Relaxed structures: Al2CTe

Films of Al2CTe with (11-20) faces were cut to different thicknesses. Each has the bulk's composition, and bare surfaces. Indices refer to the conventional cell of the ordered crystal (R3m). The in-plane lattice was held at the bulk's, and all atoms relaxed.

The (11-20) surface of Al2CTe (R3m), 9.1 Å film, relaxed in PBEsol:
20
Lattice="6.9824 -0.0026 0 -1.8798 5.9907 0 0 0 20.2497" pbc="T T F"
Te 1.448 3.636 5.905
Al 4.206 0.025 6.508
C 5.84 0.84 6.812
Al 5.871 2.69 7.211
Te 2.238 0.705 8.123
Al 3 3.215 8.073
C 4.832 3.838 8.409
Al 4.557 5.893 8.434
Al 3.951 0.263 10.125
C 5.814 0.843 10.125
Al 5.382 2.874 10.125
Te 1.367 3.724 10.125
C 4.832 3.838 11.84
Al 4.557 5.893 11.816
Te 2.238 0.705 12.127
Al 3 3.215 12.177
Al 5.871 2.69 13.039
C 5.84 0.84 13.438
Al 4.206 0.025 13.742
Te 1.448 3.636 14.345

The (11-20) surface of Al2CTe (R3m), 12.7 Å film, relaxed in PBEsol:
28
Lattice="6.9824 -0.0026 0 -1.8798 5.9907 0 0 0 23.8746" pbc="T T F"
Te 1.573 3.657 5.826
Al 4.315 0.02 6.491
C 5.914 0.844 6.923
Al 5.943 2.694 7.311
Te 2.262 0.708 7.992
Al 3.075 3.199 8.014
C 4.877 3.821 8.502
Al 4.596 5.868 8.544
Te 1.314 3.708 9.943
Al 3.934 0.237 9.998
C 5.779 0.803 10.226
Al 5.402 2.847 10.261
Te 2.202 0.682 11.937
Al 2.934 3.186 11.937
C 4.777 3.793 11.937
Al 4.445 5.867 11.937
C 5.779 0.803 13.648
Al 5.402 2.847 13.613
Al 3.934 0.237 13.876
Te 1.314 3.708 13.932
Al 4.596 5.868 15.331
C 4.877 3.821 15.373
Te 2.262 0.708 15.883
Al 3.075 3.199 15.86
Al 5.943 2.694 16.564
C 5.914 0.844 16.952
Al 4.315 0.02 17.384
Te 1.573 3.657 18.049

The (11-20) surface of Al2CTe (R3m), 16.3 Å film, relaxed in PBEsol:
36
Lattice="6.9824 -0.0026 0 -1.8798 5.9907 0 0 0 27.4995" pbc="T T F"
Te 3.465 4.124 5.167
Al 5.439 0.339 6.418
Te 2.857 0.832 7.138
C -0.181 1.029 7.502
Al 3.598 3.329 7.624
Al -0.627 2.728 8.187
C 4.988 3.871 8.889
Al 4.675 5.858 9.038
Te 1.54 3.657 9.369
Al 3.654 0.261 9.623
C 5.361 0.779 10.414
Al 4.893 2.763 10.548
Te 1.69 0.417 11.535
Al 2.289 2.963 11.829
C 4.072 3.654 12.102
Al 3.744 5.699 12.089
C 4.983 0.62 13.75
Al 4.641 2.668 13.75
Te 0.522 3.427 13.75
Al 1.275 5.977 13.75
C 4.072 3.654 15.398
Al 3.744 5.699 15.41
Al 2.289 2.963 15.67
Te 1.69 0.417 15.965
Al 4.893 2.763 16.951
C 5.361 0.779 17.085
Al 3.654 0.261 17.877
Te 1.54 3.657 18.131
Al 4.675 5.858 18.461
C 4.988 3.871 18.611
Al -0.627 2.728 19.312
Al 3.598 3.329 19.875
C -0.181 1.029 19.997
Te 2.857 0.832 20.361
Al 5.439 0.339 21.082
Te 3.465 4.124 22.333
